Relaxed structures: HfZrO4

A uniaxial stress strained HfZrO4 along [001]. Positive strain is tensile. The atoms and the rest of the lattice relaxed, so that the only stress is the imposed one.

HfZrO4 (P-4m2), -1.6% uniaxial strain along [001], relaxed in PBE (VASP):
{"group": "P-4m2", "cell": {"a": 3.611, "c": 5.171}, "sites": [["Hf", "1c", 0.5, 0.5, 0.5], ["O", "2g", 0, 0.5, 0.3031], ["O", "2g", 0, 0.5, 0.7992], ["Zr", "1a", 0, 0, 0]]}

HfZrO4 (P-4m2), -0.8% uniaxial strain along [001], relaxed in PBE (VASP):
{"group": "P-4m2", "cell": {"a": 3.608, "c": 5.213}, "sites": [["Hf", "1c", 0.5, 0.5, 0.5], ["O", "2g", 0, 0.5, 0.3054], ["O", "2g", 0, 0.5, 0.8015], ["Zr", "1a", 0, 0, 0]]}

HfZrO4 (P-4m2), +0.8% uniaxial strain along [001], relaxed in PBE (VASP):
{"group": "P-4m2", "cell": {"a": 3.603, "c": 5.297}, "sites": [["Hf", "1c", 0.5, 0.5, 0.5], ["O", "2g", 0, 0.5, 0.3101], ["O", "2g", 0, 0.5, 0.806], ["Zr", "1a", 0, 0, 0]]}

HfZrO4 (P-4m2), +1.6% uniaxial strain along [001], relaxed in PBE (VASP):
{"group": "P-4m2", "cell": {"a": 3.6, "c": 5.339}, "sites": [["Hf", "1c", 0.5, 0.5, 0.5], ["O", "2g", 0, 0.5, 0.3123], ["O", "2g", 0, 0.5, 0.8083], ["Zr", "1a", 0, 0, 0]]}

HfZrO4 (P-4m2), +1.6% uniaxial strain along [001], other dimensions held, relaxed in PBE (VASP):
{"group": "P-4m2", "cell": {"a": 3.605, "c": 5.339}, "sites": [["Hf", "1c", 0.5, 0.5, 0.5], ["O", "2g", 0, 0.5, 0.3127], ["O", "2g", 0, 0.5, 0.8087], ["Zr", "1a", 0, 0, 0]]}
